Relaxed structures from a DFT study of interstitial C in GeSe (Pnma)

They can include metastable forms and reference structures, such as a clean host or a free molecule. Learned potentials proposed many of the starting structures, and made any amorphous part.

A periodic cell (CGe48Se48, charge -2), relaxed in r2SCAN+rVV10:
97
Lattice="-10.9665 0 9.0978 10.9665 0 9.0978 0 11.3908 9.0978" pbc="T T T"
Se -1.68 0.951 2.289
C 3.199 0.959 4.048
Ge -1.331 2.827 3.993
Ge 1.337 0.959 4.819
Ge 1.381 4.714 5.081
Se 4.526 0.959 5.462
Ge -4.145 0.946 6.303
Se 1.636 2.767 6.684
Se 1.649 6.613 6.788
Se -1.652 0.95 6.891
Se -1.631 4.722 6.874
Ge 4.107 2.849 7.244
Ge -1.377 2.834 8.593
Ge -1.343 6.619 8.574
Se -7.133 0.957 9.002
Se 3.906 0.959 9.057
Se 7.116 2.847 9.091
Se -3.857 6.63 9.143
Se -3.876 2.84 9.187
Se 3.862 4.864 9.261
Ge -9.669 0.96 9.457
Ge 1.33 8.518 9.546
Ge 1.432 0.961 9.6
Ge 1.402 4.805 9.675
Ge 6.791 0.946 10.786
Ge 6.816 4.744 10.81
Ge -4.146 8.551 10.812
Ge -4.152 0.952 10.924
Ge -4.129 4.743 10.875
Se -9.511 2.85 11.167
Se 1.457 10.461 11.168
Se 1.641 2.86 11.342
Se -1.598 0.953 11.416
Se -1.606 4.764 11.4
Se 1.568 6.731 11.377
Se -1.652 8.543 11.394
Ge -6.884 6.547 11.845
Ge 4.14 2.893 11.878
Ge 4.084 6.758 11.851
Ge -7.117 2.536 11.959
Ge 3.851 10.773 11.957
Ge -1.218 2.874 13.084
Ge -1.361 6.665 13.107
Ge -1.327 10.464 13.091
Se 3.907 0.956 13.578
Se -7.144 4.602 13.573
Se 3.877 4.818 13.563
Se -7.08 8.485 13.556
Se 3.826 8.704 13.575
Se 7.114 2.834 13.698
Se -3.685 2.856 13.69
Se -3.86 6.646 13.697
Se 7.101 6.643 13.691
Se -3.849 10.45 13.701
Ge 1.41 0.958 14.129
Ge 1.399 4.814 14.163
Ge 1.382 8.596 14.179
Ge -3.822 0.952 15.393
Ge -4.092 4.733 15.394
Ge 6.834 4.736 15.388
Ge -4.129 8.553 15.393
Ge 6.869 8.563 15.382
Se 1.667 2.885 15.831
Se 1.638 10.542 15.784
Se 1.652 6.699 15.886
Se -1.353 0.952 15.994
Se -1.592 4.772 15.98
Se 9.369 8.519 15.974
Se -1.628 8.566 15.982
Ge 4.11 10.463 16.34
Ge 4.146 2.867 16.426
Ge -6.819 10.438 16.43
Ge -6.825 6.608 16.559
Ge 4.144 6.701 16.556
Ge -1.325 2.882 17.692
Ge -1.338 6.668 17.683
Ge 9.643 10.408 17.683
Ge -1.374 10.458 17.694
Se 3.849 4.723 18.156
Se -3.855 6.669 18.241
Se -7.123 8.583 18.16
Se 7.118 10.441 18.187
Se -3.875 10.453 18.288
Se 3.869 8.444 18.357
Ge 1.336 4.789 18.641
Ge 1.41 8.505 18.769
Ge -4.136 8.552 19.978
Se 1.64 10.451 20.44
Se -1.658 4.744 20.491
Se 1.566 6.576 20.471
Se -1.612 8.53 20.497
Ge 4.138 10.416 20.97
Ge -1.364 6.627 22.202
Ge -1.222 10.422 22.18
Se -3.689 10.446 22.781
Ge 1.41 8.491 23.253
Se 1.669 10.421 24.92

A periodic cell (CGe48Se48, charge -1, atomic moments summing to 0.7 μB), relaxed in r2SCAN+rVV10:
97
Lattice="-10.9665 0 9.0978 10.9665 0 9.0978 0 11.3908 9.0978" pbc="T T T"
Se -1.663 0.954 2.3
Ge -1.351 2.829 4.011
C 3.271 0.974 4.081
Ge 1.371 0.933 4.81
Ge 1.38 4.738 5.053
Se 4.545 1.033 5.502
Ge -4.15 0.948 6.302
Se 1.55 2.759 6.673
Se 1.645 6.623 6.776
Se -1.66 0.945 6.891
Se -1.631 4.73 6.877
Ge 3.946 2.816 7.325
Ge -1.392 2.837 8.591
Ge -1.346 6.627 8.575
Se -7.121 0.957 9.028
Se 3.877 0.937 9.054
Se 7.127 2.851 9.11
Se 3.879 4.804 9.141
Se -3.85 6.634 9.147
Se -3.881 2.846 9.183
Ge -9.649 0.964 9.491
Ge 1.379 0.944 9.636
Ge 1.391 4.779 9.648
Ge 1.356 8.512 9.558
Ge 6.815 0.948 10.801
Ge 6.837 4.748 10.824
Ge -4.131 8.554 10.814
Ge -4.133 0.96 10.914
Ge -4.111 4.746 10.879
Se -9.472 2.857 11.197
Se 1.489 10.454 11.207
Se 1.667 2.858 11.333
Se 1.622 6.691 11.345
Se -1.585 0.956 11.406
Se -1.586 4.773 11.387
Se -1.64 8.544 11.411
Ge 4.168 2.879 11.912
Ge -6.869 6.551 11.877
Ge 4.132 6.74 11.887
Ge -7.063 2.556 11.957
Ge 3.88 10.753 11.978
Ge -1.183 2.881 13.066
Ge -1.345 6.66 13.111
Ge -1.343 10.464 13.108
Se 3.909 0.956 13.603
Se -7.126 4.619 13.6
Se 3.889 4.805 13.588
Se -7.076 8.491 13.582
Se 3.855 8.675 13.584
Se 7.105 2.846 13.702
Se -3.647 2.864 13.688
Se -3.845 6.634 13.695
Se 7.11 6.655 13.697
Se -3.852 10.443 13.702
Ge 1.41 0.964 14.154
Ge 1.399 4.798 14.178
Ge 1.389 8.572 14.166
Ge -3.778 0.983 15.423
Ge -4.078 4.726 15.385
Ge 6.835 4.748 15.395
Ge -4.114 8.541 15.397
Ge 6.872 8.563 15.403
Se 1.653 10.524 15.768
Se 1.679 2.882 15.854
Se 1.656 6.693 15.884
Se -1.334 0.958 16.014
Se -1.594 4.774 15.994
Se 9.374 8.531 15.976
Se -1.617 8.566 15.98
Ge 4.16 2.87 16.447
Ge -6.799 10.444 16.447
Ge 4.118 10.44 16.372
Ge -6.827 6.638 16.49
Ge 4.148 6.688 16.549
Ge -1.318 2.893 17.715
Ge -1.331 6.674 17.69
Ge 9.654 10.406 17.7
Ge -1.371 10.457 17.693
Se 3.864 4.733 18.172
Se -3.844 6.665 18.245
Se -7.102 8.566 18.159
Se 7.127 10.448 18.192
Se 3.861 8.474 18.318
Se -3.867 10.456 18.283
Ge 1.353 4.788 18.658
Ge 1.398 8.511 18.782
Ge -4.125 8.55 19.97
Se -1.643 4.746 20.508
Se 1.586 6.585 20.475
Se -1.61 8.534 20.513
Se 1.644 10.451 20.461
Ge 4.148 10.416 21
Ge -1.357 6.634 22.217
Ge -1.256 10.434 22.191
Se -3.729 10.465 22.809
Ge 1.404 8.519 23.258
Se 1.686 10.43 24.94

A periodic cell (CGe48Se48, charge +1, atomic moments summing to 0.6 μB), relaxed in r2SCAN+rVV10:
97
Lattice="-10.9665 0 9.0978 10.9665 0 9.0978 0 11.3908 9.0978" pbc="T T T"
Se -1.634 0.929 2.269
Ge -1.403 2.833 3.983
Se 3.844 0.947 4.494
Ge 1.334 0.942 5.014
Ge 1.304 4.756 5.058
Ge -4.131 0.919 6.247
Se -1.59 0.919 6.712
Se 1.555 2.845 6.735
Se -1.626 4.809 6.65
Se 1.626 6.608 6.812
Ge 4.001 2.83 7.367
Ge -1.351 6.606 8.387
Ge -1.271 2.608 8.576
Se -7.078 0.942 9.046
Se 3.458 0.943 9.053
Se -3.764 2.795 9.072
Se 7.044 2.842 9.132
Se 3.817 4.712 9.069
Se -3.847 6.614 9.066
Ge -9.597 0.938 9.612
Ge 1.309 4.77 9.6
Ge 1.359 8.535 9.597
C -0.719 0.951 9.771
Ge 1.255 0.945 10.191
Ge -4.321 0.944 10.691
Ge 6.848 0.94 10.841
Ge -4.088 4.716 10.775
Ge 6.834 4.767 10.824
Ge -4.139 8.496 10.782
Se -9.36 2.839 11.309
Se 1.599 6.636 11.309
Se 1.61 10.432 11.308
Se -1.604 4.76 11.368
Se -1.648 8.521 11.369
Se -1.701 0.946 11.454
Se 1.602 2.928 11.495
Ge -6.871 2.845 11.888
Ge -6.863 6.636 11.894
Ge 4.102 6.635 11.904
Ge 4.099 10.432 11.896
Ge 4.198 2.844 12.015
Ge -1.288 3.005 13.138
Ge -1.41 6.69 13.138
Ge -1.402 10.406 13.062
Ge 9.543 6.564 13.188
Se -3.812 2.817 13.617
Se 7.058 2.834 13.639
Se -7.147 4.73 13.594
Se 3.818 4.762 13.648
Se -3.93 6.579 13.591
Se 7.021 6.674 13.605
Se -7.137 8.51 13.637
Se 3.805 8.545 13.593
Se -3.907 10.41 13.632
Se 3.868 0.939 13.696
Ge 1.348 0.937 14.25
Ge 1.284 8.518 14.168
Ge 1.308 4.756 14.259
Ge -4.112 0.952 15.347
Ge -4.166 4.71 15.308
Ge 6.856 4.768 15.341
Ge -4.104 8.476 15.33
Ge 6.786 8.567 15.303
Se -1.633 8.45 15.771
Se 1.543 10.431 15.837
Se 1.615 2.845 15.933
Se -1.667 4.698 15.919
Se 1.615 6.666 15.92
Se 9.295 8.583 15.886
Se -1.631 0.949 15.963
Ge 4.13 2.866 16.444
Ge -6.816 6.62 16.476
Ge 4.14 6.659 16.465
Ge -6.827 10.41 16.452
Ge 3.991 10.442 16.459
Ge -1.362 6.677 17.521
Ge 9.542 10.434 17.65
Ge -1.42 2.844 17.666
Ge -1.259 10.641 17.7
Se 3.878 4.753 18.157
Se -3.852 6.65 18.207
Se -7.087 8.522 18.168
Se 3.811 8.563 18.161
Se 7.039 10.439 18.21
Se -3.761 10.469 18.201
Ge 1.359 4.738 18.702
Ge 1.297 8.502 18.698
Ge -4.088 8.553 19.912
Se 1.597 6.64 20.409
Se -1.646 4.737 20.506
Se -1.607 8.508 20.504
Se 1.587 10.348 20.592
Ge 4.187 10.433 21.101
Ge -1.3 10.272 22.256
Se -3.827 10.473 22.713
Ge 1.328 8.515 23.346
Se 1.622 10.421 25.027

A periodic cell (CGe24Se24, charge +2), relaxed in r2SCAN+rVV10:
49
Lattice="0 -3.7969 -9.0978 0 -11.3908 0 -10.9665 0 -4.5489" pbc="T T T"
Ge -9.715 -6.579 -13.073
Se -9.354 -12.28 -11.498
Se -9.419 -8.518 -11.472
Se -9.458 -4.661 -11.329
Ge -6.902 -12.321 -10.933
Ge -6.954 -8.373 -10.916
C -7.677 -4.656 -10.449
Ge -1.397 -12.377 -9.493
Ge -1.405 -8.584 -9.475
Ge -1.396 -4.782 -9.505
Se -7.149 -10.382 -9.273
Se -7.429 -6.299 -9.259
Se -7.466 -3.063 -9.295
Se -3.89 -12.429 -9.011
Se -3.905 -8.603 -9.049
Se -3.907 -4.785 -9.007
Ge -9.546 -10.355 -8.553
Ge -9.879 -2.824 -8.385
Ge -9.868 -6.581 -8.302
Ge -4.236 -6.713 -7.39
Ge -4.2 -10.521 -7.341
Ge -4.147 -2.904 -7.288
Se -9.181 -12.28 -6.891
Se -9.03 -8.49 -6.85
Se -1.693 -10.471 -6.797
Se -1.776 -6.706 -6.743
Se -9.338 -4.669 -6.659
Se -1.644 -2.918 -6.731
Ge -6.734 -12.282 -6.246
Ge -6.801 -4.663 -6.174
Ge -6.49 -8.384 -6.115
Ge -1.18 -12.366 -5.132
Ge -1.322 -8.593 -5.102
Ge -1.338 -4.82 -5.053
Se -3.606 -12.421 -4.488
Se -3.786 -8.592 -4.46
Se -7.075 -6.541 -4.463
Se -7.194 -2.696 -4.451
Se -7.074 -10.481 -4.443
Se -3.785 -4.818 -4.435
Ge -9.621 -6.61 -4.133
Ge -9.611 -10.392 -4.045
Ge -3.965 -10.519 -2.807
Ge -4.112 -6.719 -2.753
Ge -4.026 -2.909 -2.789
Ge -6.1 -0.91 -2.655
Se -1.568 -10.482 -2.108
Se -1.655 -6.692 -2.08
Se -1.619 -2.887 -2.096

A periodic cell (CGe24Se24, charge +2), relaxed in r2SCAN+rVV10:
49
Lattice="0 -3.7969 -9.0978 0 -11.3908 0 -10.9665 0 -4.5489" pbc="T T T"
Se -9.389 -4.549 -11.567
Se -9.414 -8.345 -11.366
Se -9.267 -12.203 -11.308
Ge -6.99 -8.352 -10.763
Ge -6.787 -12.146 -10.675
Ge -6.855 -4.589 -10.75
Ge -1.324 -8.636 -9.57
Ge -1.372 -4.958 -9.571
Se -3.813 -8.736 -9.081
Se -7.304 -6.456 -9.072
Se -3.87 -4.921 -9.097
Se -7.166 -2.707 -9.065
Se -3.474 -12.526 -9.047
Se -7.291 -10.256 -9.04
Ge -9.838 -6.455 -8.564
Ge -9.779 -10.521 -8.545
Ge -9.682 -2.771 -8.512
Ge -4.001 -10.63 -7.396
Ge -4.149 -6.833 -7.406
Ge -4.042 -3.041 -7.402
Se -1.638 -6.757 -6.873
Se -9.364 -12.278 -6.79
Se -1.542 -10.608 -6.827
Se -9.313 -8.58 -6.842
Se -9.397 -4.662 -6.834
Se -1.569 -2.981 -6.841
Ge -6.853 -12.303 -6.323
Ge -6.888 -4.668 -6.294
Ge -6.668 -8.365 -6.247
Ge -1.103 -8.666 -5.249
Ge -1.256 -4.889 -5.198
Ge -1.299 -12.496 -5.12
C -10.264 -8.735 -5.139
Se -7.049 -10.3 -4.651
Se -3.787 -12.507 -4.557
Se -3.688 -8.726 -4.623
Se -7.257 -6.583 -4.602
Se -3.733 -4.9 -4.572
Se -7.173 -2.768 -4.601
Ge -9.795 -6.821 -4.152
Ge -9.653 -2.803 -4.043
Ge -9.355 -10.098 -3.937
Ge -4.118 -6.853 -2.97
Ge -4.157 -10.584 -2.938
Ge -4.171 -3.023 -2.876
Se -1.633 -10.707 -2.363
Se -1.572 -6.732 -2.303
Se -1.693 -2.995 -2.198
Ge -1.265 -8.762 -1.019

A periodic cell (CGe48Se48, charge +2), relaxed in r2SCAN+rVV10:
97
Lattice="-10.9665 0 9.0978 10.9665 0 9.0978 0 11.3908 9.0978" pbc="T T T"
Se -1.622 0.98 2.315
Ge -1.379 2.888 4.006
Se 3.895 1.042 4.561
Ge 1.382 1.041 5.119
Ge 1.372 4.832 5.087
Ge -4.11 0.96 6.307
Se -1.608 0.981 6.816
Se 1.599 2.948 6.811
Se -1.642 4.789 6.828
Se 1.602 6.768 6.775
Ge 4.081 2.963 7.415
Ge -1.375 2.881 8.511
Ge -1.333 6.682 8.512
Se -7.104 1.017 9.101
Se 3.798 1.073 9.138
Se -3.896 2.884 9.082
Se 7.077 2.874 9.134
Se 3.753 4.848 9.139
Se -3.82 6.667 9.161
Ge 1.273 0.854 9.593
Ge -9.625 1.021 9.707
Ge 1.231 4.972 9.669
Ge 1.302 8.686 9.672
Ge -4.24 0.953 10.736
Ge 6.853 0.966 10.84
Ge -4.144 4.751 10.817
Ge 6.836 4.78 10.826
Ge -4.1 8.569 10.862
Se -1.646 0.856 11.233
Se 1.672 2.809 11.361
Se -9.363 2.92 11.389
Se -1.527 4.784 11.364
Se 1.589 6.785 11.371
Se -1.6 8.566 11.446
Se 1.612 10.527 11.405
Ge -6.873 2.92 11.933
Ge -6.826 6.717 11.928
Ge 4.318 3.026 11.999
Ge 4.102 6.746 11.962
Ge 4.115 10.499 11.977
Ge -1.266 2.749 12.651
C 0.721 2.701 13.079
Ge -1.363 10.481 13.141
Ge -1.31 6.713 13.195
Se 3.902 1.105 13.623
Se -7.077 4.824 13.638
Se 3.74 4.829 13.636
Se -7.115 8.63 13.619
Se -3.508 2.837 13.709
Se 7.066 2.881 13.693
Se -3.835 6.649 13.673
Se 7.061 6.682 13.673
Se 3.842 8.609 13.69
Se -3.886 10.466 13.685
Ge 1.191 4.625 14.148
Ge 1.607 1.364 14.315
Ge 1.346 8.568 14.368
Ge -4.044 0.966 15.403
Ge -4.022 4.761 15.377
Ge 6.809 4.796 15.39
Ge -4.146 8.554 15.376
Ge 6.804 8.567 15.395
Se -1.632 8.545 15.918
Se 9.337 8.583 15.944
Se -1.581 0.984 15.992
Se -1.568 4.777 15.989
Se 1.635 10.566 15.954
Se 1.642 3.002 16.083
Se 1.629 6.799 16.13
Ge -6.884 10.575 16.421
Ge -6.874 6.737 16.498
Ge 4.138 10.56 16.543
Ge 4.228 2.99 16.596
Ge 4.099 6.788 16.551
Ge -1.35 10.45 17.594
Ge -1.385 2.879 17.721
Ge -1.334 6.689 17.675
Ge 9.636 10.461 17.671
Se -7.168 8.683 18.122
Se -3.873 6.657 18.206
Se -3.88 10.448 18.165
Se 7.131 10.467 18.241
Se 3.916 4.865 18.287
Se 3.914 8.692 18.288
Ge 1.382 8.565 18.696
Ge 1.39 4.836 18.786
Ge -4.17 8.563 19.895
Se -1.638 4.782 20.493
Se 1.63 6.722 20.469
Se -1.665 8.564 20.498
Se 1.588 10.507 20.491
Ge 4.082 10.494 20.967
Ge -1.396 6.668 22.209
Ge -1.39 10.406 22.211
Se -3.877 10.471 22.787
Ge 1.336 8.624 23.184
Se 1.51 10.661 24.806

A periodic cell (CGe24Se24, charge +2), relaxed in r2SCAN+rVV10:
49
Lattice="0 -3.7969 -9.0978 0 -11.3908 0 -10.9665 0 -4.5489" pbc="T T T"
Se -9.121 -12.36 -12.031
Se -9.307 -8.59 -11.468
Se -9.49 -4.767 -11.52
Ge -6.735 -12.252 -10.783
Ge -7.004 -4.651 -10.817
Ge -6.879 -8.463 -10.728
Ge -1.378 -12.438 -9.581
Ge -1.571 -4.913 -9.605
Se -7.355 -2.729 -9.177
Se -7.248 -10.415 -9.11
Se -3.805 -8.627 -9.077
Se -4.042 -4.828 -9.055
Se -3.866 -12.43 -9.037
Se -7.351 -6.582 -9.044
Ge -9.824 -6.42 -8.607
Ge -9.842 -2.716 -8.49
Ge -9.65 -10.282 -8.219
Ge -4.126 -10.505 -7.383
Ge -4.121 -6.754 -7.404
Ge -4.252 -2.929 -7.35
Se -9.384 -4.651 -6.906
Se -1.652 -10.51 -6.798
Se -1.67 -6.725 -6.775
Se -9.34 -12.251 -6.672
Se -1.745 -2.897 -6.723
Se -8.944 -8.64 -6.356
Ge -6.78 -4.585 -6.37
Ge -6.807 -12.291 -6.241
Ge -6.036 -8.375 -6.014
Ge -1.407 -12.368 -5.068
Ge -1.313 -8.623 -5.127
Ge -1.309 -4.822 -5.101
C -8.734 -9.644 -4.573
Se -6.885 -6.395 -4.585
Se -7.154 -2.812 -4.598
Se -3.872 -12.377 -4.48
Se -6.943 -10.405 -4.465
Se -3.749 -4.866 -4.513
Se -3.815 -8.625 -4.419
Ge -10.33 -10.868 -4.316
Ge -9.415 -6.429 -4.308
Ge -9.648 -2.935 -4.049
Ge -4.221 -2.975 -2.871
Ge -4.102 -6.689 -2.764
Ge -4.167 -10.544 -2.709
Se -1.739 -2.943 -2.266
Se -1.717 -10.559 -2.165
Se -1.621 -6.742 -2.197
Ge -1.317 -4.794 -0.557

A periodic cell (CGe24Se24), relaxed in r2SCAN+rVV10:
49
Lattice="0 -3.7969 -9.0978 0 -11.3908 0 -10.9665 0 -4.5489" pbc="T T T"
Ge -9.669 -6.545 -13.084
Se -9.47 -12.191 -11.694
Se -9.654 -4.378 -11.718
Se -9.277 -8.443 -11.379
Ge -7.063 -12.367 -11.025
Ge -6.385 -5.176 -10.957
Ge -6.787 -8.743 -10.855
C -8.241 -4.539 -10.394
Ge -1.412 -12.368 -9.584
Ge -1.284 -8.634 -9.525
Ge -1.349 -4.714 -9.527
Se -7.703 -2.907 -9.418
Se -7.23 -10.59 -9.171
Se -6.726 -6.884 -9.124
Ge -9.112 -6.003 -9.137
Se -3.875 -12.375 -9
Se -3.762 -8.605 -8.979
Se -3.792 -4.786 -8.929
Ge -9.642 -10.348 -8.422
Ge -10.011 -2.676 -8.281
Ge -4.165 -10.48 -7.312
Ge -4.064 -6.733 -7.253
Ge -4.16 -2.879 -7.277
Se -9.218 -4.668 -6.907
Se -9.246 -8.442 -6.841
Se -9.242 -12.257 -6.718
Se -1.684 -10.458 -6.707
Se -1.572 -6.718 -6.746
Se -1.69 -2.808 -6.728
Ge -6.789 -8.474 -6.29
Ge -6.783 -4.538 -6.151
Ge -6.744 -12.252 -6.125
Ge -1.164 -4.757 -5.156
Ge -1.342 -12.332 -5.031
Ge -1.289 -8.587 -5.003
Ge -9.658 -10.063 -4.552
Se -7.056 -6.534 -4.608
Se -7.104 -10.346 -4.531
Se -3.783 -8.598 -4.476
Se -3.649 -4.81 -4.487
Se -3.817 -12.425 -4.421
Se -7.156 -2.665 -4.309
Ge -9.573 -6.403 -4.15
Ge -4.219 -10.509 -2.778
Ge -4.079 -6.693 -2.803
Ge -4.05 -2.983 -2.782
Se -1.729 -10.48 -2.153
Se -1.613 -6.676 -2.174
Se -1.614 -2.87 -2.061

A periodic cell (CGe24Se24), relaxed in r2SCAN+rVV10:
49
Lattice="0 -3.7969 -9.0978 0 -11.3908 0 -10.9665 0 -4.5489" pbc="T T T"
Ge -9.571 -6.628 -13.03
Se -9.26 -12.265 -11.512
Se -9.218 -4.643 -11.448
Se -9.389 -8.533 -11.325
Ge -6.863 -8.621 -11.123
Ge -6.798 -12.12 -11.034
Ge -6.772 -4.636 -10.756
C -7.077 -10.367 -10.065
Se -7.074 -6.659 -9.231
Se -7.117 -2.609 -9.194
Se -3.735 -12.37 -9.119
Se -3.694 -8.518 -9.102
Se -3.755 -4.735 -9.056
Ge -9.512 -6.554 -8.61
Ge -9.573 -2.756 -8.62
Se -6.892 -10.382 -8.288
Ge -10.428 -10.367 -8.162
Ge -4.016 -10.44 -7.487
Ge -4.072 -6.652 -7.395
Ge -4.082 -2.851 -7.369
Se -9.184 -4.635 -6.932
Se -9.423 -12.338 -6.822
Se -1.583 -10.415 -6.776
Se -9.359 -8.367 -6.813
Se -1.562 -6.644 -6.752
Se -1.579 -2.83 -6.777
Ge -6.878 -12.407 -6.394
Ge -6.858 -8.33 -6.398
Ge -6.737 -4.604 -6.142
Ge -1.356 -12.314 -5.095
Ge -1.336 -8.517 -5.074
Ge -1.227 -4.711 -5.082
Se -7.05 -10.372 -4.747
Se -3.828 -12.358 -4.621
Se -3.836 -8.518 -4.598
Se -7.2 -6.487 -4.49
Se -3.726 -4.748 -4.55
Se -7.083 -2.806 -4.405
Ge -9.49 -10.384 -4.079
Ge -9.684 -6.542 -4.044
Ge -4.462 -10.438 -3.06
Ge -4.109 -6.639 -2.868
Ge -4.181 -2.86 -2.891
Se -1.622 -6.632 -2.278
Se -1.666 -2.797 -2.288
Se -1.651 -10.429 -2.185
Ge -1.229 -4.69 -0.639
Ge -1.265 -8.476 -0.541
Ge -1.268 -0.982 -0.528

A periodic cell (CGe24Se24), relaxed in r2SCAN+rVV10:
49
Lattice="0 -3.7969 -9.0978 0 -11.3908 0 -10.9665 0 -4.5489" pbc="T T T"
Ge -10.543 -13.926 -12.9
Ge -9.735 -10.309 -12.883
Se -9.297 -12.302 -11.351
Se -9.308 -8.505 -11.201
Se -8.953 -4.806 -11.136
Ge -6.75 -12.322 -10.787
Ge -6.829 -8.469 -10.795
Ge -6.523 -4.727 -10.625
Se -7.062 -10.407 -9.124
Se -3.67 -12.413 -9.024
Ge -9.595 -10.203 -9.037
Se -3.722 -8.595 -9.008
Se -7.044 -6.653 -8.984
Se -3.688 -4.815 -8.983
Se -6.911 -2.756 -8.998
Ge -9.446 -2.827 -8.723
Ge -9.574 -6.543 -8.623
Ge -4.094 -10.533 -7.364
Ge -4.02 -6.732 -7.279
Ge -3.932 -2.899 -7.341
Se -9.183 -12.29 -7.052
Se -9.512 -8.533 -7.014
Se -9.341 -4.671 -6.951
Se -1.631 -10.489 -6.679
Se -1.579 -6.691 -6.653
Se -1.451 -2.985 -6.613
Ge -6.735 -12.323 -6.299
Ge -6.9 -4.712 -6.303
Ge -7.158 -8.589 -6.174
Ge -1.277 -12.329 -4.959
Ge -1.452 -8.587 -4.973
Ge -1.394 -4.953 -4.789
Se -7.223 -2.824 -4.657
Ge -9.676 -1.916 -4.718
Se -3.974 -8.595 -4.593
Se -7.315 -6.608 -4.598
Se -3.968 -4.735 -4.597
Se -3.818 -12.389 -4.538
Se -7.446 -10.675 -4.445
C -9.102 -0.165 -3.835
Ge -4.389 -6.647 -2.966
Ge -4.197 -10.484 -2.868
Ge -4.234 -2.876 -2.854
Se -1.849 -6.552 -2.448
Se -1.716 -10.406 -2.323
Se -1.703 -2.827 -2.272
Ge -1.238 -8.419 -0.723
Ge -1.296 -4.776 -0.662
Ge -1.344 -0.895 -0.694

A periodic cell (CGe24Se24, charge -2), relaxed in r2SCAN+rVV10:
49
Lattice="0 -3.7969 -9.0978 0 -11.3908 0 -10.9665 0 -4.5489" pbc="T T T"
Se -9.202 -12.404 -11.498
Se -9.19 -8.512 -11.503
Se -9.262 -4.779 -11.548
Ge -6.693 -8.514 -10.877
Ge -6.783 -4.727 -10.884
Ge -6.706 -12.339 -10.841
Se -3.971 -12.582 -9.17
Se -7.11 -10.427 -9.189
Se -4.052 -8.519 -9.178
Se -7.145 -6.624 -9.205
Se -7.184 -2.87 -9.189
Ge -1.528 -8.876 -9.093
Se -3.785 -4.859 -9.095
Ge -1.477 -12.003 -9.02
Ge -9.556 -10.461 -8.612
Ge -9.636 -6.666 -8.634
Ge -9.663 -2.897 -8.627
C -2.039 -10.446 -7.828
Ge -4.022 -10.526 -7.519
Ge -4.225 -6.716 -7.423
Ge -4.099 -2.989 -7.378
Se -9.262 -12.375 -6.953
Se -9.28 -8.557 -6.945
Se -9.303 -4.785 -6.927
Se -1.722 -6.775 -6.778
Se -1.662 -2.871 -6.698
Ge -6.749 -12.325 -6.384
Ge -6.787 -8.534 -6.356
Ge -6.796 -4.747 -6.363
Se -1.022 -10.482 -6.216
Ge -1.386 -4.797 -5.139
Ge -1.316 -8.395 -4.857
Se -7.139 -10.445 -4.693
Se -7.157 -6.649 -4.667
Se -7.109 -2.842 -4.69
Se -3.867 -12.404 -4.633
Se -3.776 -8.624 -4.483
Se -3.816 -4.879 -4.488
Ge -1.364 -12.494 -4.449
Ge -9.643 -10.467 -4.113
Ge -9.592 -2.876 -4.144
Ge -9.588 -6.667 -3.998
Ge -4.127 -2.912 -2.903
Ge -4.071 -10.568 -2.817
Ge -4.063 -6.758 -2.725
Se -1.631 -10.609 -2.361
Se -1.677 -2.986 -2.315
Se -1.671 -6.682 -2.03
Ge -1.341 -1.089 -0.704

A periodic cell (CGe24Se24, charge -2), relaxed in r2SCAN+rVV10:
49
Lattice="0 -3.7969 -9.0978 0 -11.3908 0 -10.9665 0 -4.5489" pbc="T T T"
Se -9.24 -12.336 -11.503
Se -9.146 -8.512 -11.475
Se -9.151 -4.744 -11.469
Ge -6.801 -12.311 -10.755
Ge -6.633 -8.472 -10.786
Ge -6.659 -4.748 -10.744
Ge -1.306 -4.807 -9.606
Ge -1.38 -8.533 -9.479
Se -3.988 -12.466 -9.134
Ge -1.432 -12.493 -9.119
Se -7.207 -10.376 -9.141
Se -3.862 -8.628 -9.088
Se -6.897 -6.633 -9.126
Se -3.8 -4.829 -9.117
Se -7.189 -2.841 -9.084
Ge -9.776 -10.388 -8.652
Ge -9.716 -2.837 -8.593
Ge -9.926 -6.548 -8.457
Ge -4.168 -10.583 -7.387
Ge -4.226 -6.716 -7.427
Ge -4.114 -2.966 -7.42
Se -1.721 -10.536 -6.974
Se -1.603 -2.873 -7.048
Se -9.34 -12.308 -6.939
Se -9.444 -8.527 -6.907
Se -1.693 -6.676 -6.812
Se -9.421 -4.667 -6.808
Ge -6.939 -8.478 -6.467
Ge -6.837 -12.274 -6.394
Ge -6.905 -4.696 -6.412
Ge -1.289 -12.396 -5.36
Ge -1.259 -8.247 -4.802
Ge -1.359 -4.98 -4.838
Se -7.122 -10.37 -4.728
Se -7.138 -6.628 -4.714
Se -7.103 -2.799 -4.693
Se -3.706 -12.44 -4.556
Se -3.735 -8.579 -4.446
Se -3.836 -4.833 -4.433
Ge -9.542 -10.495 -4.046
Ge -9.561 -6.597 -4.048
Ge -9.551 -2.829 -4.033
C -0.98 -6.584 -3.623
Ge -4.024 -10.552 -2.817
Ge -4.407 -6.717 -2.838
Ge -4.107 -2.892 -2.82
Se -1.656 -2.936 -2.191
Se -1.617 -10.469 -2.101
Se -1.93 -6.706 -2.003
